Relaxed structures from a DFT study of Ag on Ga's site in Ga2O3 (R-3c)

They can include metastable forms and reference structures, such as a clean host or a free molecule. Learned potentials proposed many of the starting structures, and made any amorphous part.

A periodic cell (AgGa31O48, charge -2), relaxed in r2SCAN:
80
Lattice="-4.9855 -8.6352 0 -9.971 0 0 -4.9855 -2.8784 -8.9624" pbc="T T T"
Ga -14.954 -8.636 -8.667
Ga -9.975 -8.595 -8.666
Ga -12.424 -4.333 -8.666
Ga -7.508 -4.345 -8.667
O -8.791 -9.775 -7.873
O -14.036 -4.764 -7.873
O -7.08 -2.731 -7.873
O -14.051 -10.036 -7.819
O -11.703 -8.76 -7.84
O -16.617 -8.718 -7.82
O -14.194 -7.152 -7.82
O -9.19 -7.025 -7.844
O -11.457 -5.797 -7.846
O -6.498 -5.758 -7.84
O -9.258 -4.448 -7.845
O -11.705 -2.751 -7.84
Ag -4.987 -2.875 -7.526
Ga -12.478 -7.207 -7.008
Ga -7.457 -7.208 -7.008
Ga -9.971 -2.86 -7.009
Ga -17.49 -10.093 -6.421
Ga -12.428 -10.105 -6.422
Ga -9.968 -5.759 -6.433
Ga -14.946 -5.712 -6.423
O -15.727 -10.204 -5.579
O -13.212 -8.525 -5.578
O -8.217 -8.486 -5.57
O -15.923 -7.184 -5.579
O -10.946 -7.189 -5.594
O -13.205 -5.914 -5.571
O -8.239 -5.891 -5.595
O -10.721 -4.199 -5.595
O -8.485 -2.878 -5.568
O -10.797 -10.13 -5.489
O -5.77 -4.292 -5.488
O -13.34 -2.855 -5.487
Ga -14.954 -8.637 -4.782
Ga -9.971 -8.63 -4.77
Ga -12.455 -4.322 -4.771
Ga -7.482 -4.325 -4.77
Ga -4.984 -2.88 -4.365
Ga -12.468 -7.199 -4.182
Ga -7.469 -7.203 -4.183
Ga -9.968 -2.872 -4.182
O -9.219 -7.314 -3.368
O -11.693 -5.625 -3.369
O -8.993 -4.331 -3.369
O -3.997 -4.299 -3.361
O -6.704 -3.022 -3.359
O -4.248 -1.315 -3.359
O -11.508 -8.609 -3.308
O -6.488 -8.637 -3.346
O -14.201 -7.33 -3.345
O -6.731 -5.665 -3.308
O -11.666 -2.999 -3.307
O -9.215 -1.303 -3.345
Ga -2.515 -1.432 -2.55
Ga -9.968 -5.758 -2.532
Ga -4.963 -5.741 -2.549
Ga -7.471 -1.466 -2.547
Ga -9.992 -8.644 -1.965
Ga -12.455 -4.294 -1.965
Ga -7.458 -4.339 -1.965
Ga -14.954 -8.637 -1.911
O -8.267 -8.767 -1.183
O -13.422 -5.728 -1.182
O -8.217 -2.785 -1.184
O -13.214 -8.764 -1.091
O -10.732 -7.065 -1.129
O -5.745 -7.069 -1.091
O -8.457 -5.768 -1.128
O -5.729 -4.45 -1.116
O -10.716 -4.446 -1.13
O -3.253 -2.744 -1.115
O -10.949 -1.446 -1.092
O -5.968 -1.448 -1.113
Ga -12.457 -7.15 -0.285
Ga -7.519 -7.219 -0.285
Ga -9.929 -2.906 -0.286
Ga -4.983 -2.881 -0.294

A periodic cell (AgGa31O48, atomic moments summing to 1.9 μB), relaxed in r2SCAN:
80
Lattice="-4.9855 -8.6352 0 -9.971 0 0 -4.9855 -2.8784 -8.9624" pbc="T T T"
Ga -14.954 -8.637 -8.674
Ga -9.977 -8.605 -8.688
Ga -12.432 -4.326 -8.689
Ga -7.497 -4.341 -8.688
O -8.901 -9.95 -7.882
O -11.472 -5.77 -7.851
O -14.132 -4.587 -7.88
O -6.872 -2.735 -7.882
O -13.999 -10.068 -7.841
O -11.699 -8.769 -7.841
O -16.67 -8.742 -7.843
O -14.19 -7.095 -7.842
O -9.207 -7.051 -7.849
O -6.493 -5.752 -7.844
O -9.227 -4.448 -7.849
O -11.712 -2.75 -7.842
Ga -12.455 -7.201 -7.019
Ga -7.476 -7.19 -7.02
Ga -9.974 -2.882 -7.019
Ag -4.985 -2.88 -7.001
Ga -17.424 -10.051 -6.436
Ga -12.491 -10.065 -6.434
Ga -14.945 -5.793 -6.435
Ga -9.969 -5.758 -6.434
O -15.702 -10.205 -5.601
O -13.225 -8.501 -5.598
O -8.234 -8.501 -5.599
O -15.937 -7.207 -5.599
O -10.948 -7.192 -5.601
O -13.21 -5.893 -5.599
O -8.235 -5.89 -5.604
O -10.724 -4.194 -5.603
O -8.462 -2.884 -5.599
O -10.795 -10.164 -5.518
O -5.74 -4.273 -5.521
O -13.373 -2.838 -5.518
Ga -14.954 -8.638 -4.771
Ga -9.963 -8.613 -4.763
Ga -12.446 -4.337 -4.763
Ga -7.499 -4.325 -4.763
Ga -12.464 -7.2 -4.187
Ga -7.472 -7.199 -4.188
Ga -9.97 -2.876 -4.188
Ga -4.985 -2.879 -4.171
O -6.493 -8.636 -3.361
O -14.198 -7.327 -3.359
O -9.211 -7.319 -3.366
O -11.701 -5.631 -3.365
O -8.994 -4.321 -3.366
O -3.998 -4.317 -3.358
O -6.722 -3.015 -3.357
O -9.215 -1.308 -3.36
O -4.231 -1.305 -3.357
O -11.489 -8.627 -3.346
O -6.724 -5.64 -3.348
O -11.692 -3.006 -3.347
Ga -9.968 -5.758 -2.54
Ga -4.978 -5.759 -2.541
Ga -7.48 -1.445 -2.541
Ga -2.491 -1.435 -2.542
Ga -9.976 -8.637 -1.952
Ga -12.459 -4.314 -1.952
Ga -7.473 -4.326 -1.952
Ga -14.954 -8.636 -1.941
O -13.219 -8.768 -1.113
O -8.245 -8.767 -1.147
O -10.725 -7.068 -1.126
O -5.738 -7.071 -1.113
O -8.459 -5.76 -1.127
O -13.436 -5.747 -1.146
O -10.723 -4.452 -1.128
O -5.737 -4.447 -1.128
O -8.227 -2.764 -1.149
O -3.251 -2.752 -1.127
O -10.949 -1.439 -1.113
O -5.962 -1.444 -1.126
Ga -12.457 -7.184 -0.315
Ga -7.489 -7.199 -0.316
Ga -9.96 -2.893 -0.315
Ga -4.983 -2.881 -0.301

A periodic cell (AgGa31O48, charge +2), relaxed in r2SCAN:
80
Lattice="-4.9855 -8.6352 0 -9.971 0 0 -4.9855 -2.8784 -8.9624" pbc="T T T"
Ga -14.956 -8.636 -8.698
Ga -10.001 -8.606 -8.705
Ga -7.487 -4.359 -8.706
Ga -12.425 -4.306 -8.705
O -13.97 -10.086 -7.867
O -16.706 -8.759 -7.872
O -11.715 -8.778 -7.851
O -14.191 -7.054 -7.87
O -9.223 -7.067 -7.859
O -11.48 -5.75 -7.863
O -6.479 -5.756 -7.851
O -9.208 -4.452 -7.86
O -11.719 -2.732 -7.851
O -8.992 -10.042 -7.836
O -14.17 -4.465 -7.831
O -6.745 -2.767 -7.837
Ga -12.446 -7.188 -7.035
Ga -7.493 -7.184 -7.035
Ga -9.974 -2.897 -7.037
Ag -4.986 -2.88 -6.877
Ga -17.383 -10.028 -6.447
Ga -12.539 -10.038 -6.445
Ga -14.949 -5.839 -6.443
Ga -9.971 -5.757 -6.442
O -15.69 -10.202 -5.619
O -10.775 -10.2 -5.574
O -13.235 -8.487 -5.616
O -8.233 -8.51 -5.62
O -15.945 -7.218 -5.616
O -10.949 -7.199 -5.617
O -13.22 -5.887 -5.62
O -8.232 -5.885 -5.618
O -10.732 -4.19 -5.62
O -5.719 -4.229 -5.569
O -8.457 -2.878 -5.622
O -13.426 -2.835 -5.57
Ga -14.956 -8.636 -4.764
Ga -9.938 -8.589 -4.768
Ga -12.439 -4.366 -4.767
Ga -7.534 -4.315 -4.767
Ga -12.465 -7.209 -4.201
Ga -7.465 -7.192 -4.201
Ga -9.981 -2.869 -4.203
Ga -4.986 -2.878 -4.035
O -11.471 -8.656 -3.401
O -6.496 -8.63 -3.367
O -14.195 -7.328 -3.365
O -9.198 -7.323 -3.369
O -11.713 -5.642 -3.368
O -6.713 -5.608 -3.398
O -9.001 -4.304 -3.37
O -4 -4.339 -3.369
O -11.727 -3.008 -3.4
O -6.742 -3.002 -3.369
O -9.221 -1.309 -3.367
O -4.213 -1.296 -3.369
Ga -9.97 -5.756 -2.564
Ga -4.991 -5.776 -2.545
Ga -7.492 -1.425 -2.544
Ga -2.472 -1.437 -2.546
Ga -14.957 -8.635 -1.952
Ga -9.952 -8.637 -1.95
Ga -12.47 -4.334 -1.95
Ga -7.488 -4.301 -1.95
O -13.218 -8.761 -1.125
O -8.217 -8.768 -1.116
O -10.71 -7.072 -1.144
O -5.747 -7.069 -1.125
O -13.455 -5.771 -1.117
O -8.464 -5.742 -1.144
O -10.736 -4.464 -1.145
O -5.746 -4.441 -1.149
O -3.252 -2.759 -1.148
O -8.243 -2.732 -1.119
O -10.948 -1.444 -1.125
O -5.958 -1.438 -1.147
Ga -12.435 -7.199 -0.349
Ga -7.49 -7.169 -0.348
Ga -9.989 -2.904 -0.349
Ga -4.985 -2.879 -0.311

A periodic cell (AgGa31O48, charge -1, atomic moments summing to 1 μB), relaxed in r2SCAN:
80
Lattice="-4.9855 -8.6352 0 -9.971 0 0 -4.9855 -2.8784 -8.9624" pbc="T T T"
Ga -14.966 -8.619 -8.667
Ga -9.976 -8.617 -8.679
Ga -12.423 -4.328 -8.689
Ga -7.515 -4.331 -8.678
O -8.857 -9.921 -7.893
O -11.472 -5.782 -7.851
O -14.099 -4.622 -7.897
O -7.031 -2.719 -7.897
O -14.053 -10.03 -7.826
O -11.703 -8.763 -7.845
O -16.664 -8.736 -7.833
O -14.19 -7.092 -7.835
O -9.204 -7.053 -7.847
O -6.497 -5.749 -7.844
O -9.255 -4.454 -7.847
O -11.71 -2.756 -7.838
Ag -4.987 -2.886 -7.136
Ga -12.46 -7.206 -7.015
Ga -7.469 -7.195 -7.017
Ga -9.973 -2.869 -7.014
Ga -17.456 -10.087 -6.414
Ga -12.474 -10.09 -6.446
Ga -14.939 -5.764 -6.434
Ga -9.967 -5.757 -6.434
O -15.707 -10.206 -5.587
O -13.217 -8.512 -5.596
O -8.229 -8.495 -5.595
O -15.928 -7.2 -5.596
O -10.946 -7.191 -5.601
O -13.203 -5.894 -5.59
O -8.231 -5.888 -5.605
O -10.713 -4.2 -5.592
O -8.472 -2.882 -5.581
O -10.78 -10.157 -5.544
O -5.737 -4.275 -5.522
O -13.302 -2.822 -5.411
Ga -14.952 -8.64 -4.779
Ga -9.968 -8.626 -4.776
Ga -7.478 -4.323 -4.773
Ga -12.434 -4.327 -4.748
Ga -4.956 -2.879 -4.256
Ga -12.465 -7.198 -4.19
Ga -7.473 -7.202 -4.191
Ga -9.964 -2.876 -4.181
O -6.491 -8.637 -3.362
O -14.198 -7.327 -3.358
O -9.217 -7.313 -3.377
O -11.696 -5.632 -3.362
O -8.984 -4.328 -3.367
O -6.7 -3.018 -3.368
O -9.211 -1.305 -3.354
O -4.247 -1.301 -3.355
O -11.498 -8.625 -3.344
O -6.723 -5.651 -3.339
O -3.995 -4.316 -3.343
O -11.653 -3.008 -3.287
Ga -9.964 -5.758 -2.536
Ga -4.972 -5.754 -2.54
Ga -7.473 -1.459 -2.549
Ga -2.504 -1.435 -2.548
Ga -9.989 -8.639 -1.966
Ga -7.465 -4.336 -1.961
Ga -14.955 -8.636 -1.934
Ga -12.457 -4.306 -1.948
O -8.267 -8.767 -1.183
O -13.43 -5.743 -1.154
O -8.223 -2.775 -1.167
O -13.215 -8.769 -1.113
O -10.731 -7.067 -1.134
O -5.743 -7.073 -1.106
O -8.46 -5.762 -1.127
O -10.719 -4.452 -1.118
O -5.736 -4.452 -1.122
O -3.254 -2.749 -1.116
O -10.953 -1.427 -1.098
O -5.967 -1.45 -1.126
Ga -12.454 -7.178 -0.304
Ga -7.516 -7.216 -0.305
Ga -9.954 -2.883 -0.313
Ga -4.986 -2.886 -0.299

A periodic cell (AgGa31O48, charge +1, atomic moments summing to 0.9 μB), relaxed in r2SCAN:
80
Lattice="-4.9855 -8.6352 0 -9.971 0 0 -4.9855 -2.8784 -8.9624" pbc="T T T"
Ga -14.964 -8.629 -8.683
Ga -9.997 -8.615 -8.692
Ga -12.425 -4.314 -8.697
Ga -7.504 -4.342 -8.69
O -16.702 -8.76 -7.85
O -14.192 -7.057 -7.856
O -11.481 -5.759 -7.852
O -6.875 -2.736 -7.876
O -14.012 -10.063 -7.849
O -8.962 -10.029 -7.848
O -11.713 -8.767 -7.846
O -9.219 -7.068 -7.849
O -6.486 -5.752 -7.843
O -14.155 -4.49 -7.849
O -9.229 -4.455 -7.85
O -11.718 -2.745 -7.835
Ga -12.449 -7.194 -7.022
Ga -7.485 -7.188 -7.024
Ga -9.974 -2.889 -7.019
Ag -4.981 -2.882 -6.93
Ga -12.52 -10.057 -6.457
Ga -17.401 -10.054 -6.418
Ga -14.942 -5.821 -6.438
Ga -9.967 -5.757 -6.434
O -15.689 -10.206 -5.597
O -10.76 -10.195 -5.586
O -13.225 -8.499 -5.607
O -8.229 -8.505 -5.609
O -15.935 -7.213 -5.606
O -10.945 -7.198 -5.607
O -13.212 -5.887 -5.604
O -8.225 -5.883 -5.61
O -10.717 -4.196 -5.598
O -5.714 -4.23 -5.576
O -8.457 -2.877 -5.602
O -13.352 -2.827 -5.468
Ga -14.95 -8.639 -4.761
Ga -9.943 -8.603 -4.768
Ga -7.509 -4.312 -4.766
Ga -12.429 -4.349 -4.747
Ga -12.46 -7.207 -4.192
Ga -7.466 -7.195 -4.192
Ga -9.972 -2.873 -4.182
Ga -4.956 -2.879 -4.098
O -11.475 -8.652 -3.386
O -6.492 -8.633 -3.362
O -14.191 -7.33 -3.359
O -9.203 -7.317 -3.37
O -11.705 -5.642 -3.357
O -6.709 -5.618 -3.384
O -8.988 -4.313 -3.36
O -6.715 -3.008 -3.371
O -9.212 -1.309 -3.355
O -4.223 -1.294 -3.359
O -3.997 -4.338 -3.347
O -11.69 -3.013 -3.335
Ga -9.965 -5.758 -2.545
Ga -4.984 -5.774 -2.535
Ga -7.48 -1.439 -2.543
Ga -2.48 -1.436 -2.538
Ga -9.968 -8.637 -1.953
Ga -14.954 -8.637 -1.943
Ga -12.465 -4.328 -1.938
Ga -7.48 -4.316 -1.948
O -13.214 -8.765 -1.119
O -8.242 -8.771 -1.144
O -10.722 -7.073 -1.135
O -5.747 -7.071 -1.12
O -13.447 -5.767 -1.114
O -8.461 -5.753 -1.132
O -10.729 -4.461 -1.123
O -5.744 -4.447 -1.135
O -3.254 -2.759 -1.127
O -8.237 -2.747 -1.127
O -10.95 -1.434 -1.109
O -5.962 -1.445 -1.137
Ga -12.443 -7.2 -0.321
Ga -7.499 -7.197 -0.327
Ga -9.982 -2.89 -0.33
Ga -4.987 -2.884 -0.302

A periodic cell (AgGa75O114, charge -2), relaxed in r2SCAN:
190
Lattice="7.4783 10.0743 4.4812 12.4638 -1.4392 -4.4812 -4.9855 11.5135 -4.4812" pbc="T T T"
O 8.387 8.178 -7.879
O 5.381 10.235 -7.879
O 8.666 11.81 -7.879
Ag 7.478 10.074 -7.513
Ga 7.481 7.246 -6.419
Ga 5.027 11.486 -6.418
Ga 9.925 11.491 -6.418
O 9.225 4.425 -5.593
O 11.489 5.749 -5.61
O 6.496 5.757 -5.604
O 9.231 7.038 -5.584
O 4.213 7.058 -5.596
O 1.727 8.763 -5.61
O 11.722 8.755 -5.596
O 3.972 10.074 -5.583
O 1.712 11.386 -5.593
O 11.708 11.383 -5.604
O 4.23 13.083 -5.604
O 9.231 13.11 -5.584
O 6.498 14.41 -5.596
O 11.497 14.412 -5.593
O 9.218 15.71 -5.61
O 6.692 8.668 -5.484
O 9.089 10.096 -5.484
O 6.653 11.458 -5.484
Ga 7.482 4.327 -4.789
Ga 12.466 4.33 -4.779
Ga 0.009 8.627 -4.779
Ga 4.977 8.629 -4.763
Ga 9.98 8.63 -4.763
Ga 2.499 12.944 -4.789
Ga 7.477 12.963 -4.763
Ga 12.453 12.951 -4.789
Ga 9.958 17.266 -4.779
Ga 7.478 10.074 -4.358
Ga 12.45 1.477 -4.185
Ga 4.99 5.756 -4.194
Ga 9.969 5.756 -4.193
Ga -2.453 10.067 -4.184
Ga 2.493 10.076 -4.192
Ga 12.462 10.079 -4.194
Ga 4.982 14.388 -4.194
Ga 9.972 14.391 -4.193
Ga 12.437 18.679 -4.185
O 10.722 1.322 -3.362
O 8.229 3.027 -3.366
O 13.227 3.059 -3.37
O 5.965 4.314 -3.368
O 10.945 4.321 -3.362
O 3.249 5.628 -3.368
O 8.229 5.635 -3.362
O 13.219 5.647 -3.369
O 0.773 7.317 -3.369
O 10.732 7.318 -3.359
O -1.472 8.604 -3.37
O 3.464 8.635 -3.358
O 13.443 8.635 -3.369
O 0.762 9.949 -3.362
O -1.724 11.642 -3.362
O 3.258 11.643 -3.361
O 13.223 11.644 -3.368
O 1 12.948 -3.366
O 10.947 12.945 -3.362
O 13.206 14.248 -3.366
O 3.246 14.265 -3.368
O 8.238 14.271 -3.358
O 5.742 15.96 -3.368
O 10.727 15.954 -3.362
O 8.442 17.26 -3.369
O 13.436 17.26 -3.362
O 10.679 18.561 -3.37
O 8.352 0.076 -3.346
O 5.713 7.295 -3.311
O 8.466 8.648 -3.346
O 5.748 9.932 -3.346
O 10.768 9.936 -3.31
O 8.22 11.644 -3.346
O 5.953 12.993 -3.311
O -1.618 14.317 -3.346
O 15.7 15.831 -3.346
Ga 7.477 7.22 -2.554
Ga 5.007 11.503 -2.554
Ga 9.95 11.501 -2.554
Ga 4.976 2.888 -2.537
Ga 9.965 2.874 -2.534
Ga 14.971 2.861 -2.548
Ga -2.516 7.192 -2.548
Ga 2.499 7.198 -2.535
Ga 12.458 7.201 -2.535
Ga -0.002 11.521 -2.534
Ga 14.952 11.501 -2.537
Ga 2.505 15.834 -2.537
Ga 7.476 15.824 -2.535
Ga 12.471 15.829 -2.534
Ga 9.979 20.17 -2.548
Ga 4.975 0.004 -1.951
Ga 2.504 4.337 -1.964
Ga 7.479 4.331 -1.958
Ga 12.467 4.32 -1.955
Ga 0 8.631 -1.955
Ga 4.997 8.643 -1.951
Ga 9.958 8.641 -1.951
Ga 14.934 8.635 -1.964
Ga 2.503 12.945 -1.958
Ga 7.479 12.939 -1.951
Ga 12.451 12.947 -1.958
Ga 17.451 12.941 -1.951
Ga 0.009 17.277 -1.951
Ga 4.996 17.251 -1.965
Ga 9.967 17.272 -1.955
O 1.527 2.912 -1.188
O 16.657 8.502 -1.187
O 4.25 18.809 -1.188
O 4.234 1.58 -1.127
O 6.507 2.882 -1.127
O -0.753 4.195 -1.122
O 4.244 4.208 -1.142
O 9.212 4.193 -1.127
O 1.74 5.897 -1.127
O 6.727 5.891 -1.12
O 11.707 5.883 -1.13
O 16.685 5.885 -1.121
O 4.003 7.206 -1.117
O 8.991 7.198 -1.119
O 13.964 7.194 -1.127
O 1.734 8.507 -1.129
O 6.724 8.505 -1.104
O 11.699 8.499 -1.117
O 4.23 10.202 -1.119
O 9.214 10.206 -1.105
O 14.175 10.206 -1.142
O 1.517 11.513 -1.126
O 6.496 11.512 -1.104
O 11.476 11.515 -1.12
O 16.456 11.512 -1.126
O 4.231 12.816 -1.12
O 9.213 12.823 -1.119
O 14.193 12.829 -1.127
O 1.734 14.512 -1.127
O 6.731 14.517 -1.117
O 11.704 14.517 -1.127
O 4.015 15.808 -1.142
O 8.993 15.832 -1.129
O 1.743 17.131 -1.126
O 6.729 17.132 -1.127
O 6.502 20.143 -1.121
Ga 2.509 1.495 -0.289
Ga 4.989 5.771 -0.3
Ga 9.972 5.76 -0.304
Ga 2.494 10.072 -0.305
Ga 7.478 10.074 -0.282
Ga 12.449 10.071 -0.3
Ga 17.393 10.06 -0.289
Ga 4.995 14.382 -0.3
Ga 9.967 14.391 -0.305
Ga 2.533 18.668 -0.289
Ga 5.034 2.896 0.289
Ga 2.493 7.194 0.292
Ga 7.48 7.197 0.291
Ga 12.465 7.197 0.292
Ga 4.985 11.511 0.291
Ga 9.969 11.515 0.291
Ga 14.917 11.547 0.289
Ga 2.484 15.781 0.289
Ga 7.476 15.832 0.292
O 5.77 4.471 1.11
O 8.462 5.75 1.101
O 3.481 5.762 1.117
O 5.742 7.081 1.125
O 10.736 7.065 1.102
O 3.242 8.758 1.102
O 8.227 8.766 1.13
O 13.211 8.77 1.117
O 5.97 10.08 1.129
O 10.939 10.068 1.124
O 3.241 11.385 1.102
O 8.237 11.378 1.13
O 13.185 11.397 1.11
O 5.753 13.075 1.125
O 10.731 13.089 1.102
O 3.48 14.356 1.11
O 8.456 14.401 1.101
O 5.742 15.692 1.118
Ga 9.962 8.62 1.948
Ga 4.976 8.651 1.947
Ga 7.496 12.953 1.948
Ga 7.478 10.074 2.577
O 6.498 8.624 3.383
O 9.224 9.951 3.383
O 6.712 11.647 3.383

A periodic cell (AgGa75O114, atomic moments summing to 1.9 μB), relaxed in r2SCAN:
190
Lattice="7.4783 10.0743 4.4812 12.4638 -1.4392 -4.4812 -4.9855 11.5135 -4.4812" pbc="T T T"
O 8.297 8.367 -7.878
O 5.589 10.219 -7.879
O 8.547 11.638 -7.879
Ag 7.478 10.075 -7.006
Ga 7.486 7.164 -6.431
Ga 4.953 11.524 -6.431
Ga 9.995 11.537 -6.431
O 9.216 4.444 -5.6
O 6.495 5.744 -5.601
O 11.485 5.76 -5.603
O 4.224 7.062 -5.598
O 9.222 7.063 -5.597
O 1.738 8.762 -5.603
O 11.714 8.762 -5.598
O 3.998 10.071 -5.597
O 1.733 11.385 -5.6
O 11.72 11.389 -5.601
O 4.219 13.092 -5.601
O 9.214 13.091 -5.597
O 6.496 14.4 -5.598
O 11.485 14.396 -5.6
O 9.211 15.702 -5.603
O 6.724 8.689 -5.514
O 9.055 10.115 -5.513
O 6.654 11.421 -5.513
Ga 7.48 4.313 -4.775
Ga 12.464 4.329 -4.778
Ga 0.008 8.63 -4.778
Ga 4.963 8.628 -4.756
Ga 9.989 8.62 -4.756
Ga 2.487 12.955 -4.775
Ga 7.483 12.977 -4.756
Ga 12.467 12.957 -4.775
Ga 9.961 17.266 -4.778
Ga 12.451 1.472 -4.204
Ga 4.986 5.754 -4.187
Ga 9.969 5.753 -4.187
Ga -2.459 10.07 -4.205
Ga 2.49 10.079 -4.187
Ga 7.478 10.075 -4.153
Ga 12.466 10.077 -4.187
Ga 4.982 14.394 -4.187
Ga 9.976 14.393 -4.187
Ga 12.442 18.683 -4.204
O 8.424 0.017 -3.355
O 10.727 1.311 -3.354
O 8.232 3.011 -3.362
O 13.22 3.029 -3.366
O 5.966 4.317 -3.362
O 10.949 4.319 -3.363
O 3.25 5.63 -3.361
O 8.233 5.629 -3.361
O 13.218 5.636 -3.362
O 0.763 7.324 -3.362
O 10.726 7.322 -3.356
O -1.495 8.625 -3.366
O 3.47 8.639 -3.356
O 13.442 8.636 -3.361
O 0.757 9.947 -3.363
O -1.737 11.643 -3.354
O 3.25 11.645 -3.361
O 13.22 11.645 -3.361
O 0.983 12.954 -3.362
O 10.951 12.952 -3.362
O -1.706 14.285 -3.354
O 3.247 14.264 -3.362
O 8.239 14.265 -3.356
O 13.219 14.261 -3.362
O 15.716 15.923 -3.354
O 5.743 15.96 -3.361
O 10.728 15.959 -3.363
O 8.453 17.266 -3.362
O 13.443 17.271 -3.355
O 10.709 18.571 -3.365
O 5.733 7.317 -3.343
O 8.465 8.635 -3.344
O 5.737 9.94 -3.344
O 10.739 9.944 -3.343
O 8.232 11.65 -3.344
O 5.961 12.965 -3.343
Ga 4.983 2.884 -2.534
Ga 9.97 2.882 -2.535
Ga 14.956 2.887 -2.539
Ga -2.486 7.192 -2.539
Ga 2.495 7.197 -2.532
Ga 7.478 7.195 -2.531
Ga 12.462 7.199 -2.531
Ga 0.002 11.514 -2.535
Ga 4.984 11.516 -2.531
Ga 9.973 11.515 -2.531
Ga 14.953 11.51 -2.534
Ga 2.498 15.831 -2.534
Ga 7.477 15.83 -2.531
Ga 12.462 15.829 -2.535
Ga 9.964 20.145 -2.538
Ga 2.498 4.327 -1.952
Ga 12.46 4.322 -1.95
Ga 0.005 8.637 -1.95
Ga 14.946 8.635 -1.952
Ga 4.991 17.262 -1.952
Ga 9.969 17.266 -1.95
Ga 4.986 0.003 -1.948
Ga 7.478 4.321 -1.948
Ga 4.987 8.636 -1.934
Ga 9.969 8.637 -1.934
Ga 2.494 12.952 -1.948
Ga 7.478 12.951 -1.934
Ga 12.461 12.953 -1.948
Ga 17.447 12.952 -1.947
Ga 0.001 17.27 -1.947
O 4.233 1.573 -1.119
O 1.516 2.896 -1.145
O 6.497 2.882 -1.12
O -0.757 4.196 -1.124
O 4.233 4.195 -1.123
O 9.214 4.191 -1.121
O 1.737 5.892 -1.122
O 6.723 5.887 -1.119
O 11.706 5.886 -1.122
O 16.686 5.883 -1.124
O 4.004 7.199 -1.116
O 8.99 7.196 -1.115
O 13.97 7.195 -1.121
O 1.737 8.508 -1.122
O 6.724 8.506 -1.114
O 11.706 8.505 -1.116
O 16.676 8.501 -1.146
O 4.228 10.205 -1.115
O 9.214 10.206 -1.114
O 14.193 10.204 -1.123
O 1.514 11.514 -1.121
O 6.496 11.513 -1.113
O 11.483 11.515 -1.119
O 16.463 11.516 -1.119
O 4.228 12.823 -1.119
O 9.216 12.824 -1.115
O 14.197 12.822 -1.121
O 1.739 14.52 -1.12
O 6.724 14.521 -1.116
O 11.706 14.52 -1.122
O 4.008 15.826 -1.123
O 8.992 15.83 -1.122
O 1.738 17.135 -1.12
O 6.726 17.137 -1.121
O 4.241 18.827 -1.146
O 6.504 20.146 -1.124
Ga 2.499 1.458 -0.31
Ga 4.986 5.761 -0.294
Ga 9.972 5.757 -0.294
Ga 2.492 10.074 -0.294
Ga 7.478 10.075 -0.287
Ga 12.461 10.074 -0.295
Ga 17.43 10.072 -0.309
Ga 4.988 14.39 -0.294
Ga 9.97 14.393 -0.295
Ga 2.504 18.695 -0.309
Ga 4.998 2.889 0.295
Ga 2.491 7.198 0.295
Ga 7.479 7.194 0.297
Ga 12.463 7.194 0.295
Ga 4.983 11.515 0.297
Ga 9.973 11.516 0.297
Ga 14.942 11.521 0.294
Ga 2.494 15.816 0.294
Ga 7.481 15.833 0.295
O 5.749 4.456 1.121
O 3.475 5.762 1.12
O 8.46 5.754 1.117
O 5.742 7.071 1.124
O 10.73 7.065 1.115
O 3.245 8.764 1.115
O 8.231 8.764 1.124
O 13.214 8.765 1.12
O 5.966 10.078 1.124
O 10.948 10.074 1.124
O 3.245 11.386 1.118
O 8.237 11.383 1.124
O 13.209 11.388 1.121
O 5.744 13.081 1.124
O 10.729 13.086 1.118
O 3.476 14.382 1.12
O 8.459 14.396 1.115
O 5.745 15.698 1.12
Ga 4.982 8.64 1.94
Ga 9.968 8.631 1.94
Ga 7.483 12.954 1.94
Ga 7.478 10.075 2.542
O 6.497 8.635 3.369
O 9.216 9.945 3.369
O 6.721 11.645 3.369
